Relaxed structures: CrNi3S4

In CrNi3S4, every Cr atom was replaced by Fe, Cu, Zn or Sn. Each began in the structure of CrNi3S4, and the atoms and the lattice relaxed within its symmetry.

CrNi3S4 (P-43m), relaxed in PBEsol (VASP):
{"group": "P-43m", "cell": {"a": 5.127}, "sites": [["Cr", "1b", 0.5, 0.5, 0.5], ["Ni", "3c", 0, 0.5, 0.5], ["S", "4e", 0.2589, 0.2589, 0.2589]]}

CrNi3S4 (P-43m), relaxed in LDA (SIESTA):
{"group": "P-43m", "cell": {"a": 5.06}, "sites": [["Cr", "1b", 0.5, 0.5, 0.5], ["Ni", "3c", 0, 0.5, 0.5], ["S", "4e", 0.2551, 0.2551, 0.2551]]}

FeNi3S4 (P-43m), spin-polarized, relaxed in LDA (SIESTA):
{"group": "P-43m", "cell": {"a": 4.958}, "sites": [["Fe", "1b", 0.5, 0.5, 0.5], ["Ni", "3c", 0, 0.5, 0.5], ["S", "4e", 0.2475, 0.2475, 0.2475]]}

CuNi3S4 (P-43m), relaxed in r2SCAN (VASP):
{"group": "P-43m", "cell": {"a": 5.062}, "sites": [["Cu", "1b", 0.5, 0.5, 0.5], ["Ni", "3c", 0, 0.5, 0.5], ["S", "4e", 0.2427, 0.2427, 0.2427]]}

CuNi3S4 (P-43m), relaxed in LDA (SIESTA):
{"group": "P-43m", "cell": {"a": 4.904}, "sites": [["Cu", "1b", 0.5, 0.5, 0.5], ["Ni", "3c", 0, 0.5, 0.5], ["S", "4e", 0.2299, 0.2299, 0.2299]]}

ZnNi3S4 (P-43m), relaxed in r2SCAN (VASP):
{"group": "P-43m", "cell": {"a": 5.102}, "sites": [["Ni", "3c", 0, 0.5, 0.5], ["S", "4e", 0.2397, 0.2397, 0.2397], ["Zn", "1b", 0.5, 0.5, 0.5]]}

ZnNi3S4 (P-43m), relaxed in LDA (SIESTA):
{"group": "P-43m", "cell": {"a": 4.935}, "sites": [["Ni", "3c", 0, 0.5, 0.5], ["S", "4e", 0.2264, 0.2264, 0.2264], ["Zn", "1b", 0.5, 0.5, 0.5]]}

SnNi3S4 (P-43m), relaxed in PBEsol (VASP):
{"group": "P-43m", "cell": {"a": 5.079}, "sites": [["Ni", "3c", 0, 0.5, 0.5], ["S", "4e", 0.2159, 0.2159, 0.2159], ["Sn", "1b", 0.5, 0.5, 0.5]]}

SnNi3S4 (P-43m), relaxed in LDA (SIESTA):
{"group": "P-43m", "cell": {"a": 5.017}, "sites": [["Ni", "3c", 0, 0.5, 0.5], ["S", "4e", 0.2104, 0.2104, 0.2104], ["Sn", "1b", 0.5, 0.5, 0.5]]}
